Relaxed structures: FeCoZnSi

In FeCoZnSi at 6 GPa, every Fe atom was replaced by Cr, Ni or Ru. Each began in the structure of FeCoZnSi, and the atoms and the lattice relaxed at 6 GPa within its symmetry.

FeCoZnSi (F-43m), at 6 GPa, spin-polarized, relaxed in PBE (Quantum ESPRESSO):
{"group": "F-43m", "cell": {"a": 5.705}, "sites": [["Co", "4d", 0.25, 0.25, 0.75], ["Fe", "4a", 0, 0, 0], ["Si", "4b", 0, 0, 0.5], ["Zn", "4c", 0.25, 0.25, 0.25]]}

CrCoZnSi (F-43m), at 6 GPa, spin-polarized, relaxed in PBE (Quantum ESPRESSO):
{"group": "F-43m", "cell": {"a": 5.734}, "sites": [["Co", "4d", 0.25, 0.25, 0.75], ["Cr", "4a", 0, 0, 0], ["Si", "4b", 0, 0, 0.5], ["Zn", "4c", 0.25, 0.25, 0.25]]}

NiCoZnSi (F-43m), at 6 GPa, relaxed in PBE (Quantum ESPRESSO):
{"group": "F-43m", "cell": {"a": 5.644}, "sites": [["Co", "4d", 0.25, 0.25, 0.75], ["Ni", "4a", 0, 0, 0], ["Si", "4b", 0, 0, 0.5], ["Zn", "4c", 0.25, 0.25, 0.25]]}

RuCoZnSi (F-43m), at 6 GPa, spin-polarized, relaxed in PBE (Quantum ESPRESSO):
{"group": "F-43m", "cell": {"a": 5.819}, "sites": [["Co", "4d", 0.25, 0.25, 0.75], ["Ru", "4a", 0, 0, 0], ["Si", "4b", 0, 0, 0.5], ["Zn", "4c", 0.25, 0.25, 0.25]]}
